Relaxed structures: TiNbCN

Films of TiNbCN with (11-20) faces were cut to different thicknesses. Each has the bulk's composition, and bare surfaces. The in-plane lattice was held at the bulk's, and all atoms relaxed.

The (11-20) surface of TiNbCN (P3m1), 4.4 Å film, relaxed in PBEsol (Quantum ESPRESSO):
12
Lattice="5.5269 0 0 0 5.1306 0 0 0 15.9621" pbc="T T F"
Nb 4.147 4.43 6.591
C 0.017 0.737 6.679
N 2.737 0.705 6.714
Ti 1.401 4.418 6.657
Ti 1.387 1.671 7.981
Nb 4.136 1.69 7.981
C 0.001 3.434 7.981
N 2.744 3.407 7.981
N 2.737 0.705 9.248
C 0.017 0.737 9.283
Ti 1.401 4.418 9.305
Nb 4.147 4.43 9.372

The (11-20) surface of TiNbCN (P3m1), 5.9 Å film, relaxed in PBEsol (Quantum ESPRESSO):
16
Lattice="5.5269 0 0 0 5.1306 0 0 0 17.4432" pbc="T T F"
Nb 4.147 4.438 6.575
C 0.019 0.722 6.742
Ti 1.414 4.435 6.651
N 2.734 0.699 6.81
C 0.005 3.421 7.906
N 2.746 3.41 7.914
Ti 1.38 1.688 7.979
Nb 4.137 1.709 8.001
Nb 4.137 4.274 9.442
N 2.746 0.844 9.529
C 0.005 0.856 9.538
Ti 1.38 4.253 9.464
N 2.734 3.265 10.633
C 0.019 3.287 10.701
Ti 1.414 1.87 10.792
Nb 4.147 1.873 10.868

The (11-20) surface of TiNbCN (P3m1), 7.4 Å film, relaxed in PBEsol (Quantum ESPRESSO):
20
Lattice="5.5269 0 0 0 5.1306 0 0 0 18.9243" pbc="T T F"
Nb 4.156 4.446 6.565
C 0.029 0.73 6.685
Ti 1.42 4.418 6.691
N 2.733 0.702 6.774
C 5.519 3.425 7.907
Ti 1.383 1.674 7.967
Nb 4.14 1.693 7.972
N 2.751 3.407 7.952
C 0.001 0.863 9.462
N 2.744 0.868 9.462
Ti 1.366 4.306 9.462
Nb 4.135 4.28 9.462
Ti 1.383 1.674 10.957
Nb 4.14 1.693 10.952
N 2.751 3.407 10.973
C 5.519 3.425 11.017
C 0.029 0.73 12.24
N 2.733 0.702 12.151
Ti 1.42 4.418 12.234
Nb 4.156 4.446 12.359

The (11-20) surface of TiNbCN (P3m1), 8.9 Å film, relaxed in PBEsol (Quantum ESPRESSO):
24
Lattice="5.5269 0 0 0 5.1306 0 0 0 20.4053" pbc="T T F"
Nb 4.158 4.44 6.574
C 0.03 0.731 6.7
Ti 1.423 4.431 6.675
N 2.735 0.705 6.785
C 0.005 3.415 7.898
N 2.744 3.408 7.942
Ti 1.381 1.674 7.971
Nb 4.142 1.69 7.993
Ti 1.367 4.32 9.437
Nb 4.141 4.264 9.442
C 0.007 0.849 9.471
N 2.737 0.855 9.497
C 0.007 3.415 10.934
N 2.737 3.421 10.909
Nb 4.141 1.699 10.964
Ti 1.367 1.755 10.968
Ti 1.381 4.239 12.434
Nb 4.142 4.255 12.412
N 2.744 0.843 12.464
C 0.005 0.85 12.507
N 2.735 3.271 13.62
Ti 1.423 1.866 13.731
C 0.03 3.296 13.705
Nb 4.158 1.875 13.832
